Trigonal Sc4Ir3 from first principles

The starting structure is a calculated one from the Alexandria database (agm005534306).

We optimised the atoms and lattice with plane-wave r2SCAN in our DFT code, keeping the symmetry. For comparison we relaxed it with PBEsol (our DFT code) and the machine-learned potential PET-OMat-S.

Computing times, on virtual CPUs of a shared AMD EPYC server
Method | k-points | One run
r2SCAN (our DFT code) | 9×9×9 | 74 s on 1 CPU
r2SCAN (VASP) | 9×9×9 | not given
PBEsol (our DFT code) | 9×9×9 | 42 s on 1 CPU
mBEEF (VASP) | 9×9×9 | not given
r2SCAN+SOC (our DFT code) | 9×9×9 | 63 s on 4 CPUs
HSE06 (our DFT code) | 9×9×9 | 1.9 min on 12 CPUs
HSE12s (our DFT code) | 9×9×9 | 2.3 min on 12 CPUs
PET-OMat-S | n/a | under 1 s on 1 CPU
One run is the wall time to compute the 7-atom cell from scratch, at fixed geometry with those k-points, plus any analysis of its bands, orbitals and charges, which differs between methods.

The density of states is a broadened average over interpolated bands, and can be 20% or more from the value at the Fermi level itself.

data_Sc4Ir3
_symmetry_space_group_name_H-M 'R-3m'
_symmetry_Int_Tables_number 166
_cell_length_a 4.518
_cell_length_b 4.518
_cell_length_c 22.078
_cell_angle_alpha 90
_cell_angle_beta 90
_cell_angle_gamma 120
loop_
_atom_site_label
_atom_site_fract_x
_atom_site_fract_y
_atom_site_fract_z
Sc1 0 0 0.1268
Sc2 0 0 0.3779
Ir1 0 0 0
Ir2 0 0 0.2511

Formation energy (eV/atom): r2SCAN gives −1.013, PBEsol gives −0.880, PET-OMat-S gives −0.916
Volume per atom (Å³): r2SCAN gives 18.59, PBEsol gives 18.18, PET-OMat-S gives 18.89
Bulk modulus (GPa): PBEsol gives 139, PET-OMat-S gives 127
Density of states at E_F (states/eV per atom): r2SCAN gives 0.59, PBEsol gives 0.58
Shear modulus (GPa): PBEsol gives 55, PET-OMat-S gives 45
Debye temperature from elasticity (K): PBEsol gives 298, PET-OMat-S gives 274
Highest phonon at Γ (cm⁻¹): PBEsol gives 279, PET-OMat-S gives 264

It has no band gap in r2SCAN. It has none in HSE06 or HSE12s either.

At 0 K, PBEsol finds no imaginary vibration at the zone centre.